Relaxed structures: YSc4N5

The amount of C in YSc4N5 was varied, by putting it in place of one N atom (site 2 of 3) in cells of 30 and 10 atoms. In each cell the atoms and the lattice relaxed.

C substituting for N (site 2 of 3) in YSc4N5 (R-3m), 6.67% C, relaxed in PBEsol (VASP):
30
Lattice="-0.0007 2.7962 -4.8422 0.0007 -2.7962 -4.8422 -13.1641 1.8675 0" pbc="T T T"
N -10.593 0.934 -8.071
Y -6.591 0.934 -8.07
N -2.563 0.933 -8.07
Sc -11.872 0.002 -6.456
N -8.038 0.003 -6.455
Sc -3.86 -0.009 -6.475
N -13.142 1.865 -6.461
Sc -9.317 1.866 -6.455
N -5.152 1.869 -6.462
Sc -1.275 1.875 -6.475
Sc -1.274 -0.953 -4.842
N -13.142 -0.925 -4.842
Sc -9.316 -0.93 -4.842
N -5.15 -0.936 -4.842
N -10.594 0.935 -4.842
Y -6.582 0.934 -4.842
C -2.563 0.933 -4.842
Sc -11.883 2.799 -4.842
N -8.039 2.797 -4.842
Sc -3.86 2.819 -4.842
Sc -11.872 0.002 -3.228
N -8.038 0.003 -3.23
Sc -3.86 -0.009 -3.21
N -13.142 1.865 -3.224
Sc -9.317 1.866 -3.229
N -5.152 1.869 -3.223
Sc -1.275 1.875 -3.209
N -10.593 0.934 -1.613
Y -6.591 0.934 -1.614
N -2.563 0.933 -1.614

C substituting for N (site 2 of 3) in YSc4N5 (R-3m), 20% C, relaxed in PBEsol (VASP):
10
Lattice="0 -2.7927 -1.6124 0 2.7927 -1.6124 13.3863 0.9309 1.6124" pbc="T T T"
N 2.636 -0.931 -1.612
Y 6.641 -0.931 -1.612
Sc 1.357 0.931 -1.612
N 5.195 0.931 -1.612
Sc 9.369 0.931 -1.612
N 0.078 0 0
Sc 3.914 0 0
N 8.088 0 0
Sc 12.184 0 0
C 10.776 1.862 0
